Relaxed structures: ScSi2TaO8

In ScSi2TaO8, one Sc atom in 4 was replaced by Al, Zr or Hf. All runs used one cell of 48 atoms, in which the atoms and the lattice relaxed.

ScSi2TaO8 (I-4), relaxed in r2SCAN+D3(BJ)-ATM:
{"group": "I-4", "cell": {"a": 4.656, "c": 10.326}, "sites": [["O", "8g", 0.1561, 0.239, 0.3317], ["O", "8g", 0.1701, 0.7349, 0.927], ["Sc", "2d", 0, 0.5, 0.75], ["Si", "2a", 0, 0, 0], ["Si", "2c", 0, 0.5, 0.25], ["Ta", "2b", 0, 0, 0.5]]}

Al substituting for Sc in ScSi2TaO8 (I-4), 1 in 4, relaxed in r2SCAN:
{"group": "I-4", "cell": {"a": 6.554, "c": 20.711}, "sites": [["Al", "2c", 0, 0.5, 0.25], ["O", "8g", 0.0298, 0.7093, 0.837], ["O", "8g", 0.0308, 0.2021, 0.0897], ["O", "8g", 0.0313, 0.6997, 0.3381], ["O", "8g", 0.0338, 0.2042, 0.589], ["O", "8g", 0.0484, 0.7907, 0.7084], ["O", "8g", 0.0491, 0.7775, 0.2134], ["O", "8g", 0.0516, 0.291, 0.4591], ["O", "8g", 0.0518, 0.291, 0.959], ["Sc", "2a", 0, 0, 0], ["Sc", "2b", 0, 0, 0.5], ["Sc", "2d", 0, 0.5, 0.75], ["Si", "4e", 0, 0, 0.2502], ["Si", "4f", 0, 0.5, 0.5002], ["Si", "8g", 0.2486, 0.2496, 0.1262], ["Ta", "8g", 0.2465, 0.2496, 0.3744]]}

Al substituting for Sc in ScSi2TaO8 (I-4), 1 in 4, relaxed in PBEsol:
{"group": "I-4", "cell": {"a": 6.558, "c": 20.581}, "sites": [["Al", "2c", 0, 0.5, 0.25], ["O", "8g", 0.0293, 0.7097, 0.8363], ["O", "8g", 0.0302, 0.2023, 0.089], ["O", "8g", 0.0305, 0.6995, 0.3373], ["O", "8g", 0.033, 0.2043, 0.5884], ["O", "8g", 0.0477, 0.7896, 0.7081], ["O", "8g", 0.0492, 0.777, 0.2126], ["O", "8g", 0.0509, 0.2897, 0.4587], ["O", "8g", 0.0513, 0.2897, 0.9586], ["Sc", "2a", 0, 0, 0], ["Sc", "2b", 0, 0, 0.5], ["Sc", "2d", 0, 0.5, 0.75], ["Si", "4e", 0, 0, 0.2499], ["Si", "4f", 0, 0.5, 0.5003], ["Si", "8g", 0.2486, 0.2499, 0.1263], ["Ta", "8g", 0.2469, 0.2497, 0.3745]]}

Al substituting for Sc in ScSi2TaO8 (I-4), 1 in 4, relaxed in r2SCAN+D3(BJ)-ATM:
{"group": "I-4", "cell": {"a": 6.546, "c": 20.644}, "sites": [["Al", "2c", 0, 0.5, 0.25], ["O", "8g", 0.03, 0.7093, 0.8368], ["O", "8g", 0.0309, 0.202, 0.0895], ["O", "8g", 0.0314, 0.6994, 0.3379], ["O", "8g", 0.0339, 0.204, 0.5889], ["O", "8g", 0.0484, 0.7908, 0.7084], ["O", "8g", 0.0493, 0.7775, 0.2133], ["O", "8g", 0.0516, 0.291, 0.459], ["O", "8g", 0.0519, 0.291, 0.9589], ["Sc", "2a", 0, 0, 0], ["Sc", "2b", 0, 0, 0.5], ["Sc", "2d", 0, 0.5, 0.75], ["Si", "4e", 0, 0, 0.2502], ["Si", "4f", 0, 0.5, 0.5002], ["Si", "8g", 0.2486, 0.2497, 0.1263], ["Ta", "8g", 0.2466, 0.2496, 0.3744]]}

Al substituting for Sc in ScSi2TaO8 (I-4), 1 in 4, relaxed in HSE06:
{"group": "I-4", "cell": {"a": 6.545, "c": 20.649}, "sites": [["Al", "2c", 0, 0.5, 0.25], ["O", "8g", 0.0296, 0.7097, 0.8369], ["O", "8g", 0.0307, 0.2024, 0.0896], ["O", "8g", 0.0312, 0.7001, 0.3381], ["O", "8g", 0.0336, 0.2045, 0.589], ["O", "8g", 0.0486, 0.7906, 0.7083], ["O", "8g", 0.0493, 0.7776, 0.2132], ["O", "8g", 0.0518, 0.2909, 0.459], ["O", "8g", 0.0521, 0.2909, 0.9589], ["Sc", "2a", 0, 0, 0], ["Sc", "2b", 0, 0, 0.5], ["Sc", "2d", 0, 0.5, 0.75], ["Si", "4e", 0, 0, 0.2503], ["Si", "4f", 0, 0.5, 0.5003], ["Si", "8g", 0.2486, 0.2495, 0.1263], ["Ta", "8g", 0.2465, 0.2497, 0.3744]]}

Zr substituting for Sc in ScSi2TaO8 (I-4), 1 in 4, spin-polarized, relaxed in r2SCAN:
{"group": "I-4", "cell": {"a": 6.619, "c": 20.668}, "sites": [["O", "8g", 0.0328, 0.201, 0.0881], ["O", "8g", 0.0347, 0.7028, 0.8379], ["O", "8g", 0.0361, 0.6996, 0.3373], ["O", "8g", 0.0364, 0.2007, 0.5876], ["O", "8g", 0.0536, 0.2921, 0.4589], ["O", "8g", 0.0537, 0.2932, 0.9594], ["O", "8g", 0.0541, 0.7921, 0.2105], ["O", "8g", 0.0549, 0.7921, 0.7086], ["Sc", "2a", 0, 0, 0], ["Sc", "2b", 0, 0, 0.5], ["Sc", "2d", 0, 0.5, 0.75], ["Si", "4e", 0, 0, 0.2516], ["Si", "4f", 0, 0.5, 0.0006], ["Si", "8g", 0.2486, 0.249, 0.1244], ["Ta", "8g", 0.2464, 0.7481, 0.6237], ["Zr", "2c", 0, 0.5, 0.25]]}

Zr substituting for Sc in ScSi2TaO8 (I-4), 1 in 4, spin-polarized, relaxed in PBEsol:
{"group": "I-4", "cell": {"a": 6.617, "c": 20.559}, "sites": [["O", "8g", 0.0318, 0.2014, 0.0875], ["O", "8g", 0.034, 0.7033, 0.8373], ["O", "8g", 0.0352, 0.7001, 0.3367], ["O", "8g", 0.0352, 0.2011, 0.587], ["O", "8g", 0.0526, 0.2906, 0.4584], ["O", "8g", 0.0527, 0.2917, 0.9589], ["O", "8g", 0.0537, 0.7908, 0.21], ["O", "8g", 0.0544, 0.7905, 0.7082], ["Sc", "2a", 0, 0, 0], ["Sc", "2b", 0, 0, 0.5], ["Sc", "2d", 0, 0.5, 0.75], ["Si", "4e", 0, 0, 0.2516], ["Si", "4f", 0, 0.5, 0.0006], ["Si", "8g", 0.2488, 0.249, 0.1242], ["Ta", "8g", 0.2466, 0.7481, 0.6239], ["Zr", "2c", 0, 0.5, 0.25]]}

Zr substituting for Sc in ScSi2TaO8 (I-4), 1 in 4, spin-polarized, relaxed in r2SCAN+D3(BJ)-ATM:
{"group": "I-4", "cell": {"a": 6.61, "c": 20.613}, "sites": [["O", "8g", 0.0329, 0.201, 0.088], ["O", "8g", 0.0348, 0.7028, 0.8377], ["O", "8g", 0.0362, 0.6997, 0.3372], ["O", "8g", 0.0364, 0.2008, 0.5875], ["O", "8g", 0.0536, 0.292, 0.4588], ["O", "8g", 0.0536, 0.2931, 0.9593], ["O", "8g", 0.0542, 0.7921, 0.2104], ["O", "8g", 0.0549, 0.792, 0.7085], ["Sc", "2a", 0, 0, 0], ["Sc", "2b", 0, 0, 0.5], ["Sc", "2d", 0, 0.5, 0.75], ["Si", "4e", 0, 0, 0.2516], ["Si", "4f", 0, 0.5, 0.0006], ["Si", "8g", 0.2488, 0.249, 0.1243], ["Ta", "8g", 0.2466, 0.7481, 0.6237], ["Zr", "2c", 0, 0.5, 0.25]]}

Zr substituting for Sc in ScSi2TaO8 (I-4), 1 in 4, spin-polarized, relaxed in HSE06:
{"group": "I-4", "cell": {"a": 6.608, "c": 20.61}, "sites": [["O", "8g", 0.0323, 0.2013, 0.0881], ["O", "8g", 0.0344, 0.7026, 0.8379], ["O", "8g", 0.0359, 0.6992, 0.3371], ["O", "8g", 0.0368, 0.2005, 0.5876], ["O", "8g", 0.0538, 0.292, 0.4588], ["O", "8g", 0.054, 0.2932, 0.9592], ["O", "8g", 0.0543, 0.7918, 0.2104], ["O", "8g", 0.0551, 0.7921, 0.7086], ["Sc", "2a", 0, 0, 0], ["Sc", "2b", 0, 0, 0.5], ["Sc", "2d", 0, 0.5, 0.75], ["Si", "4e", 0, 0, 0.2515], ["Si", "4f", 0, 0.5, 0.0006], ["Si", "8g", 0.2482, 0.2491, 0.1244], ["Ta", "8g", 0.2459, 0.7483, 0.6238], ["Zr", "2c", 0, 0.5, 0.25]]}

Hf substituting for Sc in ScSi2TaO8 (I-4), 1 in 4, spin-polarized, relaxed in r2SCAN:
{"group": "I-4", "cell": {"a": 6.616, "c": 20.649}, "sites": [["Hf", "2c", 0, 0.5, 0.25], ["O", "8g", 0.0327, 0.201, 0.0882], ["O", "8g", 0.0346, 0.7034, 0.8377], ["O", "8g", 0.036, 0.6985, 0.3369], ["O", "8g", 0.0368, 0.2006, 0.5878], ["O", "8g", 0.0536, 0.2921, 0.4588], ["O", "8g", 0.0538, 0.2933, 0.9593], ["O", "8g", 0.054, 0.791, 0.2109], ["O", "8g", 0.0546, 0.792, 0.7085], ["Sc", "2a", 0, 0, 0], ["Sc", "2b", 0, 0, 0.5], ["Sc", "2d", 0, 0.5, 0.75], ["Si", "4e", 0, 0, 0.2516], ["Si", "4f", 0, 0.5, 0.0006], ["Si", "8g", 0.2483, 0.2493, 0.1246], ["Ta", "8g", 0.2463, 0.7482, 0.6238]]}

Hf substituting for Sc in ScSi2TaO8 (I-4), 1 in 4, spin-polarized, relaxed in PBEsol:
{"group": "I-4", "cell": {"a": 6.615, "c": 20.544}, "sites": [["Hf", "2c", 0, 0.5, 0.25], ["O", "8g", 0.0317, 0.2014, 0.0876], ["O", "8g", 0.034, 0.7038, 0.8371], ["O", "8g", 0.035, 0.6991, 0.3364], ["O", "8g", 0.0355, 0.201, 0.5871], ["O", "8g", 0.0526, 0.2905, 0.4583], ["O", "8g", 0.0528, 0.2917, 0.9589], ["O", "8g", 0.0537, 0.7898, 0.2103], ["O", "8g", 0.0541, 0.7905, 0.7082], ["Sc", "2a", 0, 0, 0], ["Sc", "2b", 0, 0, 0.5], ["Sc", "2d", 0, 0.5, 0.75], ["Si", "4e", 0, 0, 0.2516], ["Si", "4f", 0, 0.5, 0.0007], ["Si", "8g", 0.2485, 0.2494, 0.1244], ["Ta", "8g", 0.2465, 0.7481, 0.6239]]}

Hf substituting for Sc in ScSi2TaO8 (I-4), 1 in 4, spin-polarized, relaxed in r2SCAN+D3(BJ)-ATM:
{"group": "I-4", "cell": {"a": 6.607, "c": 20.595}, "sites": [["Hf", "2c", 0, 0.5, 0.25], ["O", "8g", 0.0328, 0.2009, 0.0881], ["O", "8g", 0.0348, 0.7034, 0.8376], ["O", "8g", 0.0361, 0.6986, 0.3368], ["O", "8g", 0.0368, 0.2006, 0.5876], ["O", "8g", 0.0535, 0.292, 0.4587], ["O", "8g", 0.0537, 0.2932, 0.9593], ["O", "8g", 0.054, 0.7909, 0.2108], ["O", "8g", 0.0546, 0.792, 0.7084], ["Sc", "2a", 0, 0, 0], ["Sc", "2b", 0, 0, 0.5], ["Sc", "2d", 0, 0.5, 0.75], ["Si", "4e", 0, 0, 0.2516], ["Si", "4f", 0, 0.5, 0.0006], ["Si", "8g", 0.2484, 0.2493, 0.1246], ["Ta", "8g", 0.2465, 0.7482, 0.6238]]}

Hf substituting for Sc in ScSi2TaO8 (I-4), 1 in 4, spin-polarized, relaxed in HSE06:
{"group": "I-4", "cell": {"a": 6.607, "c": 20.597}, "sites": [["Hf", "2c", 0, 0.5, 0.25], ["O", "8g", 0.0328, 0.2012, 0.0882], ["O", "8g", 0.0345, 0.7035, 0.8376], ["O", "8g", 0.0359, 0.6989, 0.3368], ["O", "8g", 0.0365, 0.2008, 0.5878], ["O", "8g", 0.0538, 0.292, 0.4587], ["O", "8g", 0.054, 0.2932, 0.9593], ["O", "8g", 0.0542, 0.7911, 0.2107], ["O", "8g", 0.0548, 0.792, 0.7084], ["Sc", "2a", 0, 0, 0], ["Sc", "2b", 0, 0, 0.5], ["Sc", "2d", 0, 0.5, 0.75], ["Si", "4e", 0, 0, 0.2516], ["Si", "4f", 0, 0.5, 0.0007], ["Si", "8g", 0.2485, 0.2492, 0.1246], ["Ta", "8g", 0.2466, 0.7482, 0.6238]]}
